Relaxed structures: GeSi2O6

In GeSi2O6, one Ge atom in 4 was replaced by V or Ga. All runs used one cell of 36 atoms, in which the atoms and the lattice relaxed.

V substituting for Ge in GeSi2O6 (C2/c), 1 in 4, spin-polarized, relaxed in r2SCAN:
{"group": "C2", "cell": {"a": 10.661, "b": 11.094, "c": 10.208, "beta": 118.74}, "sites": [["Ge", "2b", 0, 0.7584, 0.5], ["Ge", "4c", 0.0046, 0.2447, 0.2505], ["O", "4c", 0.0975, 0.3374, 0.9011], ["O", "4c", 0.1024, 0.8471, 0.4469], ["O", "4c", 0.1027, 0.1559, 0.7032], ["O", "4c", 0.1077, 0.1531, 0.2015], ["O", "4c", 0.1086, 0.6707, 0.654], ["O", "4c", 0.1136, 0.3302, 0.4072], ["O", "4c", 0.1141, 0.6661, 0.161], ["O", "4c", 0.1194, 0.839, 0.9626], ["O", "4c", 0.233, 0.4715, 0.7957], ["O", "4c", 0.2389, 0.5302, 0.5485], ["O", "4c", 0.2408, 0.5301, 0.0499], ["O", "4c", 0.2481, 0.4683, 0.3033], ["Si", "4c", 0.238, 0.4199, 0.9461], ["Si", "4c", 0.2434, 0.5816, 0.699], ["Si", "4c", 0.249, 0.0796, 0.7964], ["Si", "4c", 0.2492, 0.419, 0.4529], ["V", "2a", 0, 0.7523, 0]]}

V substituting for Ge in GeSi2O6 (C2/c), 1 in 4, spin-polarized, relaxed in PBEsol:
{"group": "C2", "cell": {"a": 10.669, "b": 11.162, "c": 10.268, "beta": 118.78}, "sites": [["Ge", "2b", 0, 0.7592, 0.5], ["Ge", "4c", 0.0031, 0.2453, 0.2505], ["O", "4c", 0.0982, 0.3381, 0.9015], ["O", "4c", 0.102, 0.8477, 0.4457], ["O", "4c", 0.1055, 0.1578, 0.7031], ["O", "4c", 0.1057, 0.1523, 0.2019], ["O", "4c", 0.1094, 0.6611, 0.1577], ["O", "4c", 0.1095, 0.6719, 0.6541], ["O", "4c", 0.1126, 0.3308, 0.4071], ["O", "4c", 0.1175, 0.8398, 0.9647], ["O", "4c", 0.2324, 0.4729, 0.7941], ["O", "4c", 0.2382, 0.5305, 0.5468], ["O", "4c", 0.2437, 0.5295, 0.0503], ["O", "4c", 0.2494, 0.4673, 0.3029], ["Si", "4c", 0.2391, 0.4205, 0.9446], ["Si", "4c", 0.244, 0.5822, 0.6974], ["Si", "4c", 0.249, 0.419, 0.452], ["Si", "4c", 0.2496, 0.0785, 0.7977], ["V", "2a", 0, 0.7503, 0]]}

V substituting for Ge in GeSi2O6 (C2/c), 1 in 4, spin-polarized, relaxed in r2SCAN+D3(BJ):
{"group": "C2", "cell": {"a": 10.617, "b": 11.02, "c": 10.053, "beta": 118.5}, "sites": [["Ge", "2b", 0, 0.7584, 0.5], ["Ge", "4c", 0.0046, 0.2447, 0.2505], ["O", "4c", 0.0978, 0.3376, 0.9032], ["O", "4c", 0.102, 0.1553, 0.7009], ["O", "4c", 0.1021, 0.8476, 0.4449], ["O", "4c", 0.1075, 0.1529, 0.1993], ["O", "4c", 0.1084, 0.6702, 0.656], ["O", "4c", 0.1135, 0.3306, 0.4091], ["O", "4c", 0.1143, 0.666, 0.1632], ["O", "4c", 0.1187, 0.8393, 0.9598], ["O", "4c", 0.2333, 0.4663, 0.79], ["O", "4c", 0.2393, 0.5352, 0.543], ["O", "4c", 0.2409, 0.5351, 0.0442], ["O", "4c", 0.2481, 0.4635, 0.2977], ["Si", "4c", 0.2384, 0.4198, 0.9448], ["Si", "4c", 0.2436, 0.5816, 0.6976], ["Si", "4c", 0.2487, 0.0797, 0.7978], ["Si", "4c", 0.2493, 0.419, 0.4515], ["V", "2a", 0, 0.7524, 0]]}

Ga substituting for Ge in GeSi2O6 (C2/c), 1 in 4, spin-polarized, relaxed in r2SCAN:
{"group": "C2", "cell": {"a": 10.624, "b": 11.099, "c": 10.194, "beta": 118.29}, "sites": [["Ga", "2b", 0, 0.7454, 0.5], ["Ge", "2a", 0, 0.748, 0], ["Ge", "4c", 0.0047, 0.2536, 0.7497], ["O", "4c", 0.0992, 0.3452, 0.4022], ["O", "4c", 0.1025, 0.1645, 0.2031], ["O", "4c", 0.1049, 0.8356, 0.9483], ["O", "4c", 0.1061, 0.6592, 0.1529], ["O", "4c", 0.1098, 0.1638, 0.7008], ["O", "4c", 0.1105, 0.3419, 0.9038], ["O", "4c", 0.1133, 0.656, 0.6628], ["O", "4c", 0.1188, 0.8332, 0.4554], ["O", "4c", 0.2345, 0.9686, 0.1882], ["O", "4c", 0.244, 0.0302, 0.9426], ["O", "4c", 0.2456, 0.0311, 0.4435], ["O", "4c", 0.2491, 0.4702, 0.3041], ["Si", "4c", 0.2435, 0.0808, 0.293], ["Si", "4c", 0.2438, 0.9191, 0.0439], ["Si", "4c", 0.247, 0.4195, 0.4517], ["Si", "4c", 0.2498, 0.0809, 0.7969]]}

Ga substituting for Ge in GeSi2O6 (C2/c), 1 in 4, spin-polarized, relaxed in PBEsol:
{"group": "C2", "cell": {"a": 10.661, "b": 11.136, "c": 10.267, "beta": 118.45}, "sites": [["Ga", "2b", 0, 0.7452, 0.5], ["Ge", "2a", 0, 0.7475, 0], ["Ge", "4c", 0.0042, 0.2543, 0.7494], ["O", "4c", 0.0993, 0.3462, 0.4027], ["O", "4c", 0.103, 0.1657, 0.2027], ["O", "4c", 0.1045, 0.8349, 0.9475], ["O", "4c", 0.1062, 0.6586, 0.1531], ["O", "4c", 0.1087, 0.1639, 0.7003], ["O", "4c", 0.11, 0.3429, 0.9035], ["O", "4c", 0.1118, 0.6542, 0.6617], ["O", "4c", 0.1178, 0.8328, 0.4548], ["O", "4c", 0.2326, 0.9688, 0.1875], ["O", "4c", 0.243, 0.0298, 0.9423], ["O", "4c", 0.2441, 0.031, 0.443], ["O", "4c", 0.2496, 0.9706, 0.6955], ["Si", "4c", 0.2432, 0.9192, 0.0444], ["Si", "4c", 0.2434, 0.0806, 0.2936], ["Si", "4c", 0.2484, 0.4196, 0.4517], ["Si", "4c", 0.249, 0.0808, 0.7972]]}
